Computed properties of Ba4SbAs (P4/mmm)

Ba4SbAs was derived from Sr4SbAs (P4/mmm) by replacing Sr by Ba.

How was it computed?
Structure relaxed by r2SCAN in our DFT code. Relaxed separately: the hybrid HSE06 (our DFT code).

Computing times, on virtual CPUs of a shared AMD EPYC server
Method | k-points | One run
r2SCAN (our DFT code) | 7×7×5 | 49 s on 1 CPU
r2SCAN+SOC (our DFT code) | 7×7×5 | 96 s on 2 CPUs
OFR2 (VASP) | 7×7×5 | not given
HSE06 (our DFT code) | 6×6×4 | 1.7 min on 4 CPUs
HSE12 (our DFT code) | 6×6×4 | 1.7 min on 4 CPUs
One run is the wall time to compute the 6-atom cell from scratch, at fixed geometry with those k-points, plus any analysis of its bands, orbitals and charges, which differs between methods.

The plasma energy is the unscreened one, from the bands' slopes on the Fermi surface, which was sampled on a fine grid of its own, and not on the k-mesh. It is not the plasmon's energy, which is shifted by transitions between bands. Among metals that have been measured, Drude fits to optical data mostly come within 10% of such values for simple and noble metals. They are up to about 40% lower for transition metals and their compounds, and lower still for strongly correlated ones. The mean over directions is a root mean square. The resistivity is only the part that phonons cause in a perfect, ordered crystal, by the Boltzmann equation with harmonic phonons and no thermal expansion. In tests, half of 74 compounds measured 1.1 to 2 times r2SCAN's value, or 1.2 to 2.1 times PBEsol's, in part from their defects. A quarter measured more, carbides often several times as much, and a few about a third less than was computed. The mean over directions is the inverse of the mean conductivity, and is near a polycrystal's value. HSE06 tends to make a metal's bands too wide and its moments too large, so a GGA is often nearer to measurement.

Where are the atoms?
{"space_group": "P4/mmm (No. 123)", "abc_angstrom": [5.685, 5.685, 8.046], "angles": [90, 90, 90], "sites": [["As", "1d", 0.5, 0.5, 0.5], ["Ba", "4i", 0, 0.5, 0.2651], ["Sb", "1a", 0, 0, 0]]}

What is known of its stability?
At 0 K, r2SCAN finds no imaginary vibration in a supercell of 48 atoms.

What does the calculation predict?
Formation energy (eV/atom): r2SCAN gives −1.088, HSE06 gives −1.014
Volume per atom (Å³): r2SCAN gives 43.34, HSE06 gives 43.18
Resistivity from phonons at 300 K (mean over directions), in μΩ cm: r2SCAN gives 65.3
Drude plasma energy (mean over directions), in eV: r2SCAN gives 2.33

It has no band gap in r2SCAN, and the states at the Fermi level are mainly Ba d. It has none in HSE06 or HSE12 either. LDA in the program VASP disagrees on the volume per atom, giving 39.73 Å³.